Relaxed structures: TaNbS4

One point defect at a time was put into TaNbS4: S vacancy (next to 3 Nb); S vacancy (next to 3 Ta); Ta vacancy. The perfect cell has 36 atoms. Its lattice was held, and the atoms relaxed.

A neutral S vacancy (next to 3 Nb) in TaNbS4 (P63/mmc), 36-atom cell, relaxed in PBE+D3(BJ) (VASP):
{"group": "P31m", "cell": {"a": 5.736, "c": 23.025}, "sites": [["Nb", "3c", 0, 0.6095, 0.0033], ["Nb", "3c", 0, 0.6664, 0.4998], ["S", "1a", 0, 0, 0.1841], ["S", "1a", 0, 0, 0.3189], ["S", "1a", 0, 0, 0.5672], ["S", "2b", "1/3", "2/3", 0.1832], ["S", "2b", "1/3", "2/3", 0.3188], ["S", "2b", "1/3", "2/3", 0.5672], ["S", "2b", "1/3", "2/3", 0.9304], ["S", "3c", 0, 0.3054, 0.0673], ["S", "3c", 0, 0.3325, 0.8161], ["S", "3c", 0, 0.3332, 0.4323], ["S", "3c", 0, 0.3334, 0.6807], ["Ta", "3c", 0, 0.6662, 0.2514], ["Ta", "3c", 0, 0.6665, 0.7483]]}

A neutral S vacancy (next to 3 Ta) in TaNbS4 (P63/mmc), 36-atom cell, relaxed in PBE+D3(BJ) (VASP):
{"group": "P31m", "cell": {"a": 5.736, "c": 23.025}, "sites": [["Nb", "3c", 0, 0.3335, 0.4986], ["Nb", "3c", 0, 0.3338, 0.001], ["S", "1a", 0, 0, 0.0683], ["S", "1a", 0, 0, 0.4312], ["S", "1a", 0, 0, 0.7045], ["S", "2b", "1/3", "2/3", 0.0684], ["S", "2b", "1/3", "2/3", 0.4313], ["S", "2b", "1/3", "2/3", 0.6768], ["S", "2b", "1/3", "2/3", 0.8182], ["S", "3c", 0, 0.6664, 0.3176], ["S", "3c", 0, 0.6665, 0.1822], ["S", "3c", 0, 0.6677, 0.5663], ["S", "3c", 0, 0.6678, 0.9333], ["Ta", "3c", 0, 0.3329, 0.2499], ["Ta", "3c", 0, 0.373, 0.7473]]}

A neutral Ta vacancy in TaNbS4 (P63/mmc), 36-atom cell, relaxed in PBE+D3(BJ) (VASP):
{"group": "P-62m", "cell": {"a": 5.736, "c": 23.025}, "sites": [["Nb", "2e", 0, 0, 0.2554], ["Nb", "4h", "1/3", "2/3", 0.2543], ["S", "6i", 0, 0.3333, 0.0679], ["S", "6i", 0, 0.3361, 0.3224], ["S", "6i", 0, 0.6611, 0.4343], ["S", "6i", 0, 0.6679, 0.1869], ["Ta", "1a", 0, 0, 0], ["Ta", "2c", "1/3", "2/3", 0], ["Ta", "2d", "1/3", "2/3", 0.5]]}
